Relaxed structures: InGaSe2

One point defect at a time was put into InGaSe2: In vacancy; F interstitial. The perfect cell has 32 atoms. Its lattice was held, and the atoms relaxed.

A neutral In vacancy in InGaSe2 (P-6m2), 32-atom cell, relaxed in PBE+D3(BJ) (GPAW):
{"group": "P3m1", "cell": {"a": 7.792, "c": 16.393}, "sites": [["Ga", "1c", "2/3", "1/3", 0.4219], ["Ga", "1c", "2/3", "1/3", 0.5727], ["Ga", "3d", 0.166, 0.3321, 0.5727], ["Ga", "3d", 0.166, 0.3321, 0.4219], ["In", "1a", 0, 0, 0.9972], ["In", "3d", 0.507, 0.0141, 0.9123], ["In", "3d", 0.507, 0.0141, 0.0822], ["Se", "1a", 0, 0, 0.3517], ["Se", "1a", 0, 0, 0.6429], ["Se", "1c", "2/3", "1/3", 0.1744], ["Se", "1c", "2/3", "1/3", 0.8201], ["Se", "3d", 0.0008, 0.5004, 0.3531], ["Se", "3d", 0.0008, 0.5004, 0.6415], ["Se", "3d", 0.143, 0.2861, 0.1298], ["Se", "3d", 0.143, 0.2861, 0.8646]]}

A neutral F interstitial in InGaSe2 (P-6m2), 32-atom cell, spin-polarized, relaxed in PBE+D3(BJ) (GPAW):
{"group": "P-6m2", "cell": {"a": 7.792, "c": 16.393}, "sites": [["F", "1e", "2/3", "1/3", 0], ["Ga", "2g", 0, 0, 0.4247], ["Ga", "6n", 0.5002, 0.0004, 0.4246], ["In", "2h", "1/3", "2/3", 0.0848], ["In", "6n", 0.3306, 0.1653, 0.0848], ["Se", "2g", 0, 0, 0.1729], ["Se", "2h", "1/3", "2/3", 0.3565], ["Se", "6n", 0.0005, 0.5002, 0.167], ["Se", "6n", 0.3331, 0.1666, 0.356]]}
